YNiAu (P21/c)

The starting structure is a calculated one from the Alexandria database (agm005689513).

r2SCAN: meta-GGA DFT (our DFT code), gave the structure
HSE06: hybrid DFT (our DFT code), at the r2SCAN geometry
PBEsol: plane-wave DFT (our DFT code), relaxed for itself

Computing times, on virtual CPUs of a shared AMD EPYC server
Method | k-points | One run
r2SCAN (our DFT code) | 5×6×5 | 2 min on 1 CPU
r2SCAN (VASP) | 5×6×5 | not given
PBEsol (our DFT code) | 5×6×5 | 80 s on 1 CPU
rMS-RPBEl (VASP) | 5×6×5 | not given
r2SCAN+rVV10 (our DFT code) | 5×6×5 | 62 s on 2 CPUs
HSE06 (our DFT code) | 5×6×5 | 2.4 min on 8 CPUs
HSE12s (our DFT code) | 5×6×5 | 88 s on 8 CPUs
One run is the wall time to compute the 12-atom cell from scratch, at fixed geometry with those k-points, plus any analysis of its bands, orbitals and charges, which differs between methods.

The properties listed below are for a state with no moment on Ni. HSE06 tends to make a metal's bands too wide and its moments too large, so a GGA is often nearer to measurement. The density of states is a broadened average over interpolated bands, and can be 20% or more from the value at the Fermi level itself.

Property | Method and value
Formation energy (eV/atom) | r2SCAN gives −0.627, PBEsol gives −0.619
Volume per atom (Å³) | r2SCAN gives 18.65, PBEsol gives 18.15
Bulk modulus (GPa) | PBEsol gives 119
Density of states within 0.4 eV of E_F (states/eV per atom) | r2SCAN gives 0.63, HSE06 gives 0.49, PBEsol gives 0.66
Shear modulus (GPa) | PBEsol gives 36
Debye temperature from elasticity (K) | PBEsol gives 236

It has no band gap in r2SCAN, and the states at the Fermi level are mainly Y d and Ni d. It has none in HSE06 or HSE12s either.

At 0 K, PBEsol finds no imaginary vibration at the zone centre.

The crystal is monoclinic (P21/c). Its primitive cell in POSCAR format:
YNiAu
1.0
6.0935 0 -0.0149
0 5.3101 0
-2.7196 0 6.9231
Ni Y Au
4 4 4
Direct
0.1671 0.1174 0.02
0.8329 0.8826 0.98
0.8329 0.6174 0.48
0.1671 0.3826 0.52
0.1908 0.6151 0.8748
0.8092 0.3849 0.1252
0.8092 0.1151 0.6252
0.1908 0.8849 0.3748
0.4054 0.0942 0.7947
0.5946 0.9058 0.2053
0.5946 0.5942 0.7053
0.4054 0.4058 0.2947